Relaxed structures: La2Cu3Ge

One point defect at a time was put into La2Cu3Ge: Cu vacancy (site 2 of 2); Ge-on-Cu antisite (site 2 of 2). The perfect cell has 36 atoms. Its lattice was held, and the atoms relaxed.

La2Cu3Ge (Fmmm), relaxed in r2SCAN:
{"group": "Fmmm", "cell": {"a": 8.013, "b": 8.659, "c": 14.869}, "sites": [["Cu", "8i", 0, 0, 0.1678], ["Cu", "16m", 0, 0.2483, 0.4163], ["Ge", "8i", 0, 0, 0.3354], ["La", "8f", 0.25, 0.25, 0.25], ["La", "8g", 0.2373, 0, 0]]}

La2Cu3Ge (Fmmm), relaxed in PBEsol:
{"group": "Fmmm", "cell": {"a": 7.789, "b": 8.588, "c": 14.82}, "sites": [["Cu", "8i", 0, 0, 0.168], ["Cu", "16m", 0, 0.2478, 0.4164], ["Ge", "8i", 0, 0, 0.3354], ["La", "8f", 0.25, 0.25, 0.25], ["La", "8g", 0.2378, 0, 0]]}

A neutral Cu vacancy (site 2 of 2) in La2Cu3Ge (Fmmm), 36-atom cell, relaxed in r2SCAN:
35
Lattice="0 4.3295 -7.4347 0 4.3295 7.4347 12.0192 4.3295 0" pbc="T T T"
Cu 8.002 6.509 -6.194
Cu 4.006 6.483 -6.098
Cu 0.016 4.319 -4.939
La 1.988 6.48 -3.73
La 6.024 6.48 -3.73
La 10.004 6.491 -3.716
Cu 4.006 4.454 -2.568
Ge 4.006 8.654 -2.458
Cu 8.009 8.66 -2.491
Ge 0.024 4.317 -2.441
Ge 7.989 4.317 -2.441
Cu 0.011 6.477 -1.238
Cu 4.006 6.513 -1.238
Cu 8.002 6.477 -1.238
Cu 12.002 6.507 -1.242
La 2.084 4.347 0.016
La 5.928 4.347 0.016
La 10.126 4.322 0.01
La 1.907 8.671 -0.024
La 6.106 8.671 -0.024
La 9.906 8.651 0.01
Cu 0.011 2.18 1.241
Cu 0.023 6.481 1.243
Cu 4.006 6.49 1.231
Cu 7.99 6.481 1.243
Ge 4.006 8.624 2.418
Ge 0.001 4.338 2.452
Cu 4.006 4.331 2.481
Ge 8.012 4.338 2.452
Cu 7.997 8.648 2.496
La 2.01 6.471 3.727
La 6.002 6.471 3.727
La 10.028 6.491 3.719
Cu 0.003 4.331 4.944
Cu 8.03 6.507 6.193

A neutral Cu vacancy (site 2 of 2) in La2Cu3Ge (Fmmm), 36-atom cell, relaxed in PBEsol:
35
Lattice="0 4.2941 -7.41 0 4.2941 7.41 11.6828 4.2941 0" pbc="T T T"
Cu 7.776 6.459 -6.174
Cu 3.894 6.424 -6.099
Cu 0.018 4.284 -4.92
La 1.943 6.43 -3.714
La 5.845 6.43 -3.714
La 9.722 6.441 -3.709
Cu 3.894 4.4 -2.547
Cu 7.784 8.589 -2.488
Ge 0.024 4.284 -2.436
Ge 7.764 4.284 -2.436
Ge 3.894 8.61 -2.431
Cu 0.009 6.42 -1.233
Cu 7.78 6.42 -1.233
Cu 3.894 6.468 -1.232
Cu 11.656 6.457 -1.236
La 2.027 4.302 0.012
La 5.762 4.302 0.012
La 9.835 4.288 0.008
La 1.852 8.598 -0.02
La 5.936 8.598 -0.02
La 9.636 8.582 0.008
Cu 0.012 2.165 1.236
Cu 0.023 6.423 1.236
Cu 3.894 6.436 1.225
Cu 7.766 6.423 1.236
Ge 0.002 4.302 2.443
Ge 7.786 4.302 2.443
Ge 3.894 8.55 2.412
Cu 3.894 4.294 2.483
Cu 7.77 8.578 2.49
La 1.952 6.422 3.716
La 5.836 6.422 3.716
La 9.749 6.441 3.701
Cu 0.005 4.295 4.922
Cu 7.816 6.457 6.174

A neutral Ge-on-Cu antisite (site 2 of 2) in La2Cu3Ge (Fmmm), 36-atom cell, relaxed in r2SCAN:
36
Lattice="0 4.3295 -7.4347 0 4.3295 7.4347 12.0192 4.3295 0" pbc="T T T"
Cu 4.006 6.462 -6.193
Cu 8.043 6.512 -6.188
Cu 12.012 8.659 -4.947
La 1.999 6.484 -3.708
La 6.014 6.484 -3.707
La 10.009 6.498 -3.714
Ge 0 4.334 -2.454
Cu 4.006 4.313 -2.501
Ge 8.013 4.334 -2.454
Ge 4.006 8.637 -2.456
Cu 8.024 8.66 -2.497
Ge 4.006 2.169 -1.214
Cu 4.006 6.487 -1.242
Cu 8.016 6.481 -1.24
Cu 11.977 6.513 -1.245
Cu 12.016 10.811 -1.24
La 2.06 4.333 0.013
La 5.953 4.333 0.013
La 10.111 4.334 -0.009
La 1.869 8.682 -0.01
La 6.144 8.682 -0.01
La 9.921 8.663 -0.009
Cu 8.043 6.486 1.242
Cu 11.989 6.512 1.246
Cu 11.989 10.815 1.242
Cu 4.006 6.515 1.253
Ge 8.015 4.33 2.449
Ge 4.006 8.659 2.45
Ge 12.016 8.66 2.449
Cu 4.006 4.301 2.48
Cu 8.02 8.659 2.488
La 1.971 6.49 3.715
La 6.042 6.49 3.715
La 10.023 6.498 3.721
Cu 12.008 8.66 4.938
Cu 8.055 6.513 6.19

A neutral Ge-on-Cu antisite (site 2 of 2) in La2Cu3Ge (Fmmm), 36-atom cell, relaxed in PBEsol:
36
Lattice="0 4.2941 -7.41 0 4.2941 7.41 11.6828 4.2941 0" pbc="T T T"
Cu 3.894 6.409 -6.177
Cu 7.817 6.459 -6.168
Cu 11.666 8.588 -4.925
La 1.941 6.437 -3.704
La 5.847 6.437 -3.704
La 9.733 6.446 -3.692
Cu 3.894 4.282 -2.496
Cu 7.799 8.587 -2.492
Ge 0.006 4.3 -2.444
Ge 7.783 4.3 -2.444
Ge 3.894 8.566 -2.448
Ge 3.894 2.15 -1.211
Cu 3.894 6.439 -1.239
Cu 7.794 6.424 -1.235
Cu 11.67 6.461 -1.237
Cu 11.677 10.718 -1.235
La 2.006 4.306 0.014
La 5.783 4.306 0.014
La 9.823 4.301 -0.012
La 1.818 8.589 -0.002
La 5.971 8.589 -0.002
La 9.648 8.595 -0.012
Cu 7.829 6.428 1.238
Cu 3.894 6.466 1.244
Cu 11.654 6.459 1.242
Cu 11.642 10.722 1.238
Ge 7.801 4.294 2.439
Ge 3.894 8.589 2.442
Ge 11.671 8.588 2.439
Cu 3.894 4.272 2.476
Cu 7.806 8.588 2.485
La 1.915 6.439 3.695
La 5.873 6.439 3.695
La 9.738 6.446 3.718
Cu 11.672 8.587 4.918
Cu 7.801 6.461 6.173
